Relaxed structures: ZnS

One point defect at a time was put into ZnS: S vacancy (site 4 of 7); Zn vacancy (site 6 of 7). The perfect cell has 42 atoms. Its lattice was held, and the atoms relaxed.

ZnS (Cm), relaxed in PBEsol (VASP):
{"group": "Cm", "cell": {"a": 6.558, "b": 3.786, "c": 21.811, "beta": 95.75}, "sites": [["S", "2a", 0.036, 0.5, 0.6073], ["S", "2a", 0.0592, 0, 0.1787], ["S", "2a", 0.1547, 0, 0.4643], ["S", "2a", 0.1785, 0.5, 0.0356], ["S", "2a", 0.2501, 0, 0.7503], ["S", "2a", 0.4404, 0, 0.3213], ["S", "2a", 0.4647, 0.5, 0.893], ["Zn", "2a", 0.0714, 0.5, 0.7144], ["Zn", "2a", 0.0952, 0, 0.2855], ["Zn", "2a", 0.1907, 0, 0.5714], ["Zn", "2a", 0.2138, 0.5, 0.1427], ["Zn", "2a", 0.2862, 0, 0.8573], ["Zn", "2a", 0.476, 0, 0.4283], ["Zn", "2a", 0.4999, 0.5, 0.9998]]}

A neutral S vacancy (site 4 of 7) in ZnS (Cm), 42-atom cell, relaxed in PBEsol (VASP):
41
Lattice="5.6792 -3.2789 0 -5.6792 -3.2789 0 1.8931 -1.093 -21.7011" pbc="T T T"
Zn 3.785 -4.367 -21.689
Zn 1.888 -1.095 -21.689
S -0.012 -4.365 -19.363
S 3.763 -4.351 -19.354
S 1.863 -1.083 -19.354
Zn -1.913 -3.268 -18.586
Zn 1.867 -3.263 -18.529
Zn 5.653 -3.265 -18.529
S -1.931 -3.257 -16.259
S 5.633 -3.259 -16.186
S 1.853 -3.249 -16.186
Zn 1.878 -5.456 -15.419
Zn -1.934 -5.404 -15.386
Zn -0.073 -2.181 -15.386
S 1.894 -5.465 -13.086
S -1.948 -5.336 -13.039
S -0.139 -2.203 -13.039
Zn 5.622 -3.251 -12.408
Zn 1.841 -3.243 -12.408
Zn -1.995 -3.22 -11.862
S 0.05 -6.525 -10.084
S 1.889 -3.339 -10.084
Zn 2.333 -5.719 -9.586
Zn -1.91 -5.431 -9.393
Zn -0.037 -2.188 -9.393
S 1.98 -5.515 -7.176
S -1.856 -5.444 -7.068
S 0 -2.228 -7.068
Zn 0.069 -6.564 -6.341
Zn 1.933 -3.335 -6.341
Zn -1.888 -3.282 -6.206
S 0.026 -6.567 -3.986
S 1.914 -3.296 -3.986
S -1.873 -3.291 -3.9
Zn 0.037 -4.393 -3.143
Zn 3.808 -4.364 -3.147
Zn 1.897 -1.116 -3.147
S 0.007 -4.376 -0.802
S 3.784 -4.367 -0.804
S 1.888 -1.094 -0.804
Zn -1.891 -3.28 -0.004

A neutral Zn vacancy (site 6 of 7) in ZnS (Cm), 42-atom cell, spin-polarized, relaxed in PBEsol (VASP):
41
Lattice="5.6792 -3.2789 0 -5.6792 -3.2789 0 1.8931 -1.093 -21.7011" pbc="T T T"
S -0.002 -4.371 -19.394
S 3.785 -4.371 -19.405
S 1.892 -1.092 -19.405
Zn -1.897 -3.277 -18.615
Zn 1.893 -3.277 -18.617
Zn 5.677 -3.28 -18.617
S -1.895 -3.278 -16.286
S 1.893 -3.278 -16.288
S 5.678 -3.279 -16.288
Zn 1.891 -5.464 -15.491
Zn 0 -2.186 -15.491
Zn 3.786 -2.186 -15.491
S 1.89 -5.463 -13.163
S -0.001 -2.184 -13.163
S 3.784 -2.186 -13.163
Zn -1.895 -3.278 -12.36
Zn 1.891 -3.277 -12.356
Zn 5.677 -3.278 -12.356
S -1.892 -3.279 -10.046
S 1.894 -3.279 -10.034
S 5.68 -3.28 -10.034
Zn -1.892 -5.462 -9.195
Zn 1.897 -5.467 -9.195
Zn -0.002 -2.189 -9.195
S 1.945 -5.495 -6.913
S -1.892 -5.407 -6.913
S -0.049 -2.216 -6.913
Zn 1.894 -3.28 -6.239
Zn 5.68 -3.279 -6.239
S -1.891 -3.28 -3.999
S 1.895 -3.28 -3.889
S 5.681 -3.28 -3.889
Zn 3.788 -4.432 -3.172
Zn -3.733 -4.344 -3.172
Zn -0.049 -4.343 -3.171
S -3.781 -4.37 -0.809
S -0.004 -4.37 -0.809
S 3.787 -4.377 -0.809
Zn -1.893 -3.279 -0.027
Zn 1.894 -3.28 -0.043
Zn 5.68 -3.279 -0.043
